Computed properties of InGaAl4Sb6 (Cm)

The starting structure is that of AlSb (F-43m), with 1/6 of the Al replaced by In and 1/6 of the Al replaced by Ga in one ordered arrangement.

Method
Structure relaxed by HSE06 in the program VASP. Relaxed separately: r2SCAN (VASP) and the machine-learned potential PET-OMAD-S.

Computing times, on virtual CPUs of a shared AMD EPYC server
Method | k-points | One run
HSE06 (VASP) | 3×2×3 | not given
r2SCAN (VASP) | 6×4×6 | not given
r2SCAN+D3(BJ) (GPAW) | 6×4×6 | 25 min on 8 CPUs
M06 (VASP) | 3×2×3 | not given
PET-OMAD-S | n/a | under 1 s on 1 CPU
One run is the wall time to compute the 12-atom cell from scratch, at fixed geometry with those k-points, plus any analysis of its bands, orbitals and charges, which differs between methods. Semilocal runs correct the energies, forces and stresses of HSE06 (VASP) for a coarse k-mesh, and a single run's time leaves them out.

Spin-orbit coupling is left out of the properties listed below, though the crystal holds Sb. The HSE06 k-mesh is coarse, which can put its gap about 0.1 eV off.

Structure
The crystal is monoclinic (Cm). Its primitive cell in fractional coordinates:
a, b, c = 4.404, 7.63, 11.643 Å; α, β, γ = 109.14°, 100.9°, 90°
Al 0.9989 0.9967 0.9977
Al 0.3343 0.0036 0.6686
Al 0.4987 0.5009 0.9974
Al 0.8341 0.4984 0.6683
Ga 0.6666 0.0001 0.3331
In 0.1672 0.4997 0.3345
Sb 0.4592 0.1271 0.9183
Sb 0.7911 0.124 0.5823
Sb 0.1233 0.1114 0.2466
Sb 0.9577 0.623 0.9154
Sb 0.2972 0.6312 0.5944
Sb 0.6217 0.6338 0.2435

Stability
At 0 K, PET-OMAD-S finds no imaginary vibration in a supercell of 24 atoms.

Properties
Method | Band gap (eV) | Formation energy (eV/atom) | Volume per atom (Å³) | Bulk modulus (GPa)
HSE06 | 1.24 | −0.260 | 30.18 | n/a
r2SCAN | 0.87 | −0.241 | 30.32 | n/a
PET-OMAD-S | n/a | −0.105 | 29.86 | 50

In HSE06 the gap is direct; the valence edge is mainly Sb p; the conduction edge is mainly Sb s and Ga s. GAM in the program VASP disagrees on the formation energy, giving 0.225 eV/atom. LDA in the program GPAW disagrees on the band gap, giving 0.41 eV.